Relaxed structures: Sr4Bi3

One point defect at a time was put into Sr4Bi3: Bi vacancy; Sr-on-Bi antisite. The perfect cell has 28 atoms. Its lattice was held, and the atoms relaxed.

A neutral Bi vacancy in Sr4Bi3 (I-43d), 28-atom cell, relaxed in LDA (GPAW):
{"group": "P-4", "cell": {"a": 9.903, "c": 9.903}, "sites": [["Bi", "1c", 0.5, 0.5, 0], ["Bi", "2g", 0, 0.5, 0.7613], ["Bi", "4h", 0.1231, 0.7585, 0.1468], ["Bi", "4h", 0.2442, 0.3645, 0.3777], ["Sr", "4h", 0.0786, 0.663, 0.4593], ["Sr", "4h", 0.082, 0.8138, 0.8261], ["Sr", "4h", 0.1782, 0.4372, 0.057], ["Sr", "4h", 0.3221, 0.4269, 0.6984]]}

A neutral Sr-on-Bi antisite in Sr4Bi3 (I-43d), 28-atom cell, relaxed in LDA (GPAW):
{"group": "P-4", "cell": {"a": 9.903, "c": 9.903}, "sites": [["Bi", "1c", 0.5, 0.5, 0], ["Bi", "2g", 0, 0.5, 0.7673], ["Bi", "4h", 0.1191, 0.7599, 0.1556], ["Bi", "4h", 0.2407, 0.3524, 0.3813], ["Sr", "1b", 0, 0, 0.5], ["Sr", "4h", 0.0812, 0.8095, 0.8351], ["Sr", "4h", 0.0872, 0.6428, 0.4608], ["Sr", "4h", 0.1777, 0.4387, 0.062], ["Sr", "4h", 0.3189, 0.4274, 0.7022]]}
